Eu12Rh6Pb (Im-3)

The starting structure is that of Nd12Co6Pb (Immm), with Nd replaced by Eu, and Co replaced by Rh.

Method
VASP relaxed the atoms and the lattice in PBE+U, with PBE PAW potentials (Rh_pv, Eu, Pb_d), a 520 eV cutoff, Gaussian smearing of 0.1 eV, U = 6 eV on Eu f and 4×4×4 k-points along the computed cell's own vectors. The spins are collinear and spin–orbit coupling is left out, so no moment has an orbital part. An atom's moment is the part within a sphere round it, so the atoms' moments needn't add up to the cell's. In a test, a search of spin orders like the one below ended with antiparallel spins for three in four known antiferromagnets, and with parallel ones for seven in eight ferromagnets.

Computing times, on virtual CPUs of a shared Intel Xeon server
Method | k-points | Work | Runs | Total CPU time
PBE+U (VASP) | 4×4×4 | 1 cell of 19 atoms, relaxed | 5 | 110 h
A total includes any relaxation, mostly from another method's geometry, and further runs for band edges, spin states, other properties or references, whose cells and meshes can differ.

The PBE+U formation energy is against the pure elements, each relaxed by the same method, and has no fitted corrections. In a test on known compounds, such values lay typically 0.05 eV per atom from measured enthalpies, and over 0.18 in one case of ten. It doesn't show whether the crystal is stable against other compounds.

Results
Net spin moment of the 19-atom cell: PBE+U gives 86.31 μB
Formation energy: PBE+U gives −0.278 eV/atom
Volume: PBE+U gives 30.65 Å³ per atom

In PBE+U the state given has parallel spins, and no gap or one of under 0.1 eV. Its spins started with sizes of 7 μB on Eu. The crystal was first relaxed from a start with parallel spins, and two other patterns of signs were then tried at that geometry. The first state is the one given. The nearest other had antiparallel spins that don't cancel, with a net moment of 72.02 μB for this cell, and lay 6 meV per atom of Eu above it. So small a difference leaves the true order open. The relaxation kept the symmetry of the atoms and their starting spins. Any distortions of under 0.02 Å were then averaged out. The crystal started in the space group Immm and ended in Im-3.

Structure
The crystal is cubic (Im-3). Its 19-atom cell in fractional coordinates:
a, b, c = 9.112, 9.112, 9.112 Å; α, β, γ = 109.47°, 109.47°, 109.47°
Rh 0.5 0.8774 0.3774
Rh 0.5 0.1226 0.6226
Rh 0.8774 0 0.8774
Rh 0.1226 0 0.1226
Rh 0.6226 0.6226 0
Rh 0.3774 0.3774 0
Eu 0.1215 0.8048 0.3167
Eu 0.8785 0.1952 0.6833
Eu 0.4882 0.8048 0.6833
Eu 0.5118 0.1952 0.3167
Eu 0.1833 0.3785 0.1952
Eu 0.8167 0.6215 0.8048
Eu 0.8167 0.0118 0.1952
Eu 0.1833 0.9882 0.8048
Eu 0.6952 0.3167 0.0118
Eu 0.3048 0.6833 0.9882
Eu 0.3048 0.3167 0.6215
Eu 0.6952 0.6833 0.3785
Pb 0 0.5 0.5

Spin moments in μB, in the same order of atoms:
PBE+U: −0.22 −0.22 −0.22 −0.22 −0.22 −0.22 6.78 6.78 6.78 6.78 6.78 6.78 6.78 6.78 6.78 6.78 6.78 6.78 −0.03